Relaxed structures: LaSbTe

Biaxial strain was applied to LaSbTe in the (110) plane. Positive strain is tensile. Indices refer to the conventional cell of the ordered crystal (P4/nmm). The atoms and the rest of the lattice relaxed, so that the only stress is the imposed one.

LaSbTe (P4/nmm), -1.6% biaxial strain in the (110) plane, relaxed in PBE (VASP):
{"group": "Cmme", "cell": {"a": 6.156, "b": 6.294, "c": 9.488}, "sites": [["La", "4g", 0, 0.25, 0.2773], ["Sb", "4a", 0.25, 0, 0], ["Te", "4g", 0, 0.25, 0.6293]]}

LaSbTe (P4/nmm), -0.8% biaxial strain in the (110) plane, relaxed in PBE (VASP):
{"group": "Cmme", "cell": {"a": 6.206, "b": 6.274, "c": 9.565}, "sites": [["La", "4g", 0, 0.25, 0.2773], ["Sb", "4a", 0.25, 0, 0], ["Te", "4g", 0, 0.25, 0.6289]]}

LaSbTe (P4/nmm), +0.8% biaxial strain in the (110) plane, relaxed in PBE (VASP):
{"group": "Cmme", "cell": {"a": 6.238, "b": 6.306, "c": 9.719}, "sites": [["La", "4g", 0, 0.25, 0.7229], ["Sb", "4a", 0.25, 0, 0], ["Te", "4g", 0, 0.25, 0.3717]]}

LaSbTe (P4/nmm), +1.6% biaxial strain in the (110) plane, relaxed in PBE (VASP):
{"group": "Cmme", "cell": {"a": 6.22, "b": 6.356, "c": 9.796}, "sites": [["La", "4g", 0, 0.25, 0.7232], ["Sb", "4a", 0.25, 0, 0], ["Te", "4g", 0, 0.25, 0.3721]]}

LaSbTe (P4/nmm), +1.6% biaxial strain in the (110) plane, other dimensions held, relaxed in PBE (VASP):
{"group": "Cmme", "cell": {"a": 6.256, "b": 6.356, "c": 9.796}, "sites": [["La", "4g", 0, 0.25, 0.7229], ["Sb", "4a", 0.25, 0, 0], ["Te", "4g", 0, 0.25, 0.3717]]}
